Sc4ZrTiO2 (P-3m1)

Sc4ZrTiO2 was built from Sc2ZrO (P63/mmc) by making a 2 + 2 superlattice of Zr and Ti (0001) planes (on the ordered crystal's own axes).

The geometry is from r2SCAN (VASP, 520 eV cutoff) under symmetry constraints. Single-point runs followed with the hybrid HSE06 (VASP). Values from PBEsol (GPAW) and the machine-learned potential SevenNet-l3i5 follow a separate relaxation.

Computing times, on virtual CPUs of a shared Intel Xeon server
Method | k-points | One run
r2SCAN (VASP) | 12×12×1 | not given
PBEsol (GPAW) | 12×12×1 | 26 min on 8 CPUs
TM (VASP) | 12×12×1 | not given
HSE06 (VASP) | 12×12×1 | not given
SevenNet-l3i5 | n/a | under 1 s on 1 CPU
PBEsol+DMFT (w2dynamics) | 12×12×1 | not given
One run is the wall time to compute the 16-atom cell from scratch, at fixed geometry with those k-points, plus any analysis of its bands, orbitals and charges, which differs between methods. HSE06 (VASP) takes its exact exchange from every second k-point along each axis. DMFT's k-points and times are for primitive cells, which can have fewer atoms, and one run covers its bands and all the iterations of its loop.

HSE06 tends to make a metal's bands too wide and its moments too large, so a GGA is often nearer to measurement. The density of states is a broadened average over interpolated bands, and can be 20% or more from the value at the Fermi level itself. The k-mesh alone can make changes of about 3% in the density of states, so its trend here is hardly resolved.

Trigonal, P-3m1 (No. 164), with a = 3.162 Å, c = 30.969 Å
O 2c (0, 0, 0.2435), 1a (0, 0, 0), 1b (0, 0, 1/2)
Sc 2d (1/3, 2/3, 0.0435), 2d (2/3, 1/3, 0.4579), 2d (1/3, 2/3, 0.2000), 2d (2/3, 1/3, 0.2855)
Ti 2d (2/3, 1/3, 0.1215)
Zr 2d (1/3, 2/3, 0.3715)

Property | Method and value
Formation energy (eV/atom) | r2SCAN gives −1.583, SevenNet-l3i5 gives −1.238
Volume per atom (Å³) | r2SCAN gives 16.76, PBEsol gives 16.13, SevenNet-l3i5 gives 16.37
Bulk modulus (GPa) | SevenNet-l3i5 gives 96
Density of states within 0.4 eV of E_F (states/eV per atom) | r2SCAN gives 0.86, HSE06 gives 0.61, PBEsol gives 0.91

It has no band gap in r2SCAN. It has none in HSE06 either. r2SCAN in the program GPAW has no result, as it didn't converge within the allowed steps. Dynamical mean-field theory (PBEsol+DMFT in w2dynamics; U = 4.6 eV and J = 0.57 eV on Ti d; a static U of 8 eV on O p) describes the paramagnet at 600 K. Such results depend on U and J, and some true Mott insulators stay metals. The paramagnet is a Fermi liquid. It has a mass enhancement of 1.1 and no large unscreened d moment.

At 0 K, SevenNet-l3i5 finds it unstable, with imaginary vibration at the zone centre (down to 129i cm⁻¹).